Crystal record: Li7HfO6 (R3)

Li7HfO6 was derived from Li7ZrO6 (R3) by replacing Zr by Hf.

Quantum ESPRESSO relaxed the cell in PBEsol, with GBRV 1.5 ultrasoft PBEsol pseudopotentials, cutoffs of 45 Ry for the orbitals and 360 Ry for the density, and Gaussian smearing of 0.1 eV. A copy was also relaxed with the machine-learned potential SevenNet-0.

Computing times, on virtual CPUs of a shared server
Method | k-points | One run
PBEsol (Quantum ESPRESSO) | 7×7×7 | 92 s on 8 CPUs
r2SCAN (VASP) | 7×7×7 | not given
SevenNet-0 | n/a | under 1 s on 1 CPU
One run is the wall time to compute the 14-atom cell from scratch, at fixed geometry with those k-points, plus any analysis of its bands, orbitals and charges, which differs between methods.

The density of states is a broadened average over interpolated bands, and can be 20% or more from the value at the Fermi level itself. The orbitals' densities at the program's own Fermi level add up to more than the PBEsol density of states. Two such values in three are over 10% too low, and some by half. A review of the runs doubts the density of states, as the average over energy may be centred away from the program's own Fermi level.

The crystal is trigonal (R3). Its primitive cell in POSCAR format:
Li7HfO6
1.0
2.791 1.6114 4.9454
-2.791 1.6114 4.9454
0 -3.2228 4.9454
Li O Hf
7 6 1
Direct
0.4909 0.9295 0.2309
0.7275 0.4948 0.1244
0.1244 0.7275 0.4948
0.6531 0.6531 0.6531
0.9295 0.2309 0.4909
0.2309 0.4909 0.9295
0.4948 0.1244 0.7275
0.3861 0.7966 0.0703
0.881 0.6322 0.2375
0.2375 0.881 0.6322
0.7966 0.0703 0.3861
0.0703 0.3861 0.7966
0.6322 0.2375 0.881
0.0003 0.0003 0.0003

At 0 K, SevenNet-0 finds no imaginary vibration at the zone centre.

Method | Formation energy (eV/atom) | Volume per atom (Å³) | Bulk modulus (GPa) | Density of states within 0.4 eV of E_F (states/eV per atom)
PBEsol | −2.159 | 9.53 | n/a | 0.39
SevenNet-0 | −2.153 | 9.99 | 77 | n/a

It has no band gap in PBEsol, and the states at the Fermi level are mainly O p.